Relaxed structures: Mo3Zn2N

In Mo3Zn2N, one N atom in 4 was replaced by O or P. All runs used one cell of 24 atoms, in which the atoms and the lattice relaxed.

Mo3Zn2N (P4132), relaxed in GAM (VASP):
{"group": "P4_132", "cell": {"a": 6.813}, "sites": [["Mo", "12d", 0.0446, 0.875, 0.7054], ["N", "4a", 0.125, 0.625, 0.875], ["Zn", "8c", 0.0686, 0.0686, 0.0686]]}

O substituting for N in Mo3Zn2N (P4132), 1 in 4, relaxed in r2SCAN (our DFT code):
{"group": "R32", "cell": {"a": 9.595, "c": 11.716}, "sites": [["Mo", "9d", 0, 0.4199, 0], ["Mo", "9e", 0, 0.8321, 0.5], ["Mo", "18f", 0.0552, 0.1959, 0.1151], ["N", "9e", 0, 0.25, 0.5], ["O", "3a", 0, 0, 0], ["Zn", "6c", 0, 0, 0.3049], ["Zn", "18f", 0.0448, 0.5922, 0.3979]]}

O substituting for N in Mo3Zn2N (P4132), 1 in 4, relaxed in PBEsol (our DFT code):
{"group": "R32", "cell": {"a": 9.54, "c": 11.644}, "sites": [["Mo", "9d", 0, 0.4195, 0], ["Mo", "9e", 0, 0.8327, 0.5], ["Mo", "18f", 0.0545, 0.1958, 0.1144], ["N", "9e", 0, 0.25, 0.5], ["O", "3a", 0, 0, 0], ["Zn", "6c", 0, 0, 0.3052], ["Zn", "18f", 0.0449, 0.592, 0.3978]]}

O substituting for N in Mo3Zn2N (P4132), 1 in 4, relaxed in GAM (VASP):
{"group": "R32", "cell": {"a": 9.66, "c": 11.804}, "sites": [["Mo", "9d", 0, 0.4205, 0], ["Mo", "9e", 0, 0.8314, 0.5], ["Mo", "18f", 0.0556, 0.1965, 0.1155], ["N", "9e", 0, 0.2499, 0.5], ["O", "3a", 0, 0, 0], ["Zn", "6c", 0, 0, 0.306], ["Zn", "18f", 0.0449, 0.5914, 0.3976]]}

O substituting for N in Mo3Zn2N (P4132), 1 in 4, relaxed in r2SCAN+D3(BJ) (our DFT code):
{"group": "R32", "cell": {"a": 9.55, "c": 11.663}, "sites": [["Mo", "9d", 0, 0.4203, 0], ["Mo", "9e", 0, 0.8316, 0.5], ["Mo", "18f", 0.0555, 0.1957, 0.1152], ["N", "9e", 0, 0.2501, 0.5], ["O", "3a", 0, 0, 0], ["Zn", "6c", 0, 0, 0.3053], ["Zn", "18f", 0.0447, 0.5918, 0.3979]]}

P substituting for N in Mo3Zn2N (P4132), 1 in 4, relaxed in r2SCAN (our DFT code):
{"group": "R32", "cell": {"a": 9.737, "c": 11.902}, "sites": [["Mo", "9d", 0, 0.4172, 0], ["Mo", "9e", 0, 0.8306, 0.5], ["Mo", "18f", 0.0537, 0.2065, 0.1237], ["N", "9e", 0, 0.238, 0.5], ["P", "3a", 0, 0, 0], ["Zn", "6c", 0, 0, 0.3037], ["Zn", "18f", 0.0452, 0.5929, 0.3978]]}

P substituting for N in Mo3Zn2N (P4132), 1 in 4, relaxed in PBEsol (our DFT code):
{"group": "R32", "cell": {"a": 9.685, "c": 11.828}, "sites": [["Mo", "9d", 0, 0.417, 0], ["Mo", "9e", 0, 0.8312, 0.5], ["Mo", "18f", 0.054, 0.2066, 0.1236], ["N", "9e", 0, 0.2385, 0.5], ["P", "3a", 0, 0, 0], ["Zn", "6c", 0, 0, 0.3044], ["Zn", "18f", 0.0445, 0.592, 0.3974]]}

P substituting for N in Mo3Zn2N (P4132), 1 in 4, relaxed in GAM (VASP):
{"group": "R32", "cell": {"a": 9.742, "c": 11.996}, "sites": [["Mo", "9d", 0, 0.4183, 0], ["Mo", "9e", 0, 0.8304, 0.5], ["Mo", "18f", 0.0533, 0.2027, 0.1229], ["N", "9e", 0, 0.2398, 0.5], ["P", "3a", 0, 0, 0], ["Zn", "6c", 0, 0, 0.3054], ["Zn", "18f", 0.0421, 0.5896, 0.3971]]}

P substituting for N in Mo3Zn2N (P4132), 1 in 4, relaxed in r2SCAN+D3(BJ) (our DFT code):
{"group": "R32", "cell": {"a": 9.691, "c": 11.844}, "sites": [["Mo", "9d", 0, 0.4175, 0], ["Mo", "9e", 0, 0.8303, 0.5], ["Mo", "18f", 0.0539, 0.2059, 0.124], ["N", "9e", 0, 0.2382, 0.5], ["P", "3a", 0, 0, 0], ["Zn", "6c", 0, 0, 0.3044], ["Zn", "18f", 0.0447, 0.5923, 0.3975]]}
